Relaxed structures: YScAgIn

In YScAgIn, every Ag atom was replaced by Cu or Zn. Each began in the structure of YScAgIn, and the atoms and the lattice relaxed within its symmetry.

YScAgIn (F-43m), relaxed in TPSS (VASP):
{"group": "F-43m", "cell": {"a": 7.18}, "sites": [["Ag", "4c", 0.25, 0.25, 0.25], ["In", "4d", 0.25, 0.25, 0.75], ["Sc", "4b", 0, 0, 0.5], ["Y", "4a", 0, 0, 0]]}

YScCuIn (F-43m), relaxed in PBEsol (our DFT code):
{"group": "F-43m", "cell": {"a": 6.989}, "sites": [["Cu", "4c", 0.25, 0.25, 0.25], ["In", "4d", 0.25, 0.25, 0.75], ["Sc", "4b", 0, 0, 0.5], ["Y", "4a", 0, 0, 0]]}

YScCuIn (F-43m), relaxed in TPSS (VASP):
{"group": "F-43m", "cell": {"a": 7.038}, "sites": [["Cu", "4c", 0.25, 0.25, 0.25], ["In", "4d", 0.25, 0.25, 0.75], ["Sc", "4b", 0, 0, 0.5], ["Y", "4a", 0, 0, 0]]}

YScZnIn (F-43m), relaxed in TPSS (VASP):
{"group": "F-43m", "cell": {"a": 7.093}, "sites": [["In", "4d", 0.25, 0.25, 0.75], ["Sc", "4b", 0, 0, 0.5], ["Y", "4a", 0, 0, 0], ["Zn", "4c", 0.25, 0.25, 0.25]]}

YScZnIn (F-43m), held on the lattice of YScAgIn, relaxed in r2SCAN (our DFT code):
{"group": "F-43m", "cell": {"a": 7.205}, "sites": [["In", "4d", 0.25, 0.25, 0.75], ["Sc", "4b", 0, 0, 0.5], ["Y", "4a", 0, 0, 0], ["Zn", "4c", 0.25, 0.25, 0.25]]}

YScZnIn (F-43m), held on the lattice of YScAgIn, relaxed in PBEsol (our DFT code):
{"group": "F-43m", "cell": {"a": 7.125}, "sites": [["In", "4d", 0.25, 0.25, 0.75], ["Sc", "4b", 0, 0, 0.5], ["Y", "4a", 0, 0, 0], ["Zn", "4c", 0.25, 0.25, 0.25]]}

YScZnIn (F-43m), held on the lattice of YScAgIn, relaxed in TPSS (VASP):
{"group": "F-43m", "cell": {"a": 7.18}, "sites": [["In", "4d", 0.25, 0.25, 0.75], ["Sc", "4b", 0, 0, 0.5], ["Y", "4a", 0, 0, 0], ["Zn", "4c", 0.25, 0.25, 0.25]]}
